Crystal record: HfWTi2O8 (Pmm2)

The starting structure is that of TiO2 (Pnma), with 1/4 of the Ti replaced by W and 1/4 of the Ti replaced by Hf in one ordered arrangement.

How was it computed?
The DFT code relaxed the cell in PBEsol, with the DFT code's soft PAW datasets, plane waves to 420 eV, Gaussian smearing of 0.1 eV. A copy was also relaxed with the machine-learned potential PET-MAD-S 1.6.

Computing times, on virtual CPUs of a shared Intel Xeon (Granite Rapids) server
Method | k-points | One run
PBEsol | 5×8×4 | 2.4 min on 1 CPU
r2SCAN | 5×8×4 | 2.4 min on 1 CPU
PET-MAD-S 1.6 | n/a | under 1 s on 1 CPU
One run is the wall time to compute the 12-atom cell from scratch, at fixed geometry with those k-points, plus any analysis of its bands, orbitals and charges, which differs between methods.

The density of states is a broadened average over interpolated bands, and can be 20% or more from the value at the Fermi level itself.

Where are the atoms?
The crystal is orthorhombic (Pmm2). Its primitive cell in JSON:
{"lattice_angstrom": [[6.3797, 0.0, 0.0003], [0.0, 3.9605, 0.0], [-0.0004, 0.0, 8.2195]], "species": ["O", "O", "O", "O", "O", "O", "O", "O", "Ti", "Ti", "Hf", "W"], "fractional": [[0.5, 0.5, 0.0826], [0.2482, 0.0, 0.2768], [0.737, 0.5, 0.7252], [0.5, 0.0, 0.8938], [0.0, 0.5, 0.3905], [0.7518, 0.0, 0.2768], [0.263, 0.5, 0.7252], [0.0, 0.0, 0.6265], [0.5, 0.5, 0.8403], [0.0, 0.5, 0.6293], [0.5, 0.0, 0.1404], [0.0, 0.0, 0.3927]]}

What is known of its stability?
At 0 K, PBEsol finds no imaginary vibration at the zone centre, though PET-MAD-S 1.6 finds it unstable, with imaginary vibration at the zone centre (down to 83i cm⁻¹).

What does the calculation predict?
Property | Method and value
Formation energy (eV/atom) | PBEsol gives −2.766
Volume per atom (Å³) | PBEsol gives 17.31, PET-MAD-S 1.6 gives 17.54
Bulk modulus (GPa) | PBEsol gives 111
Density of states within 0.4 eV of E_F (states/eV per atom) | PBEsol gives 0.14

It has no band gap in PBEsol, and the states at the Fermi level are mainly W d and Ti d.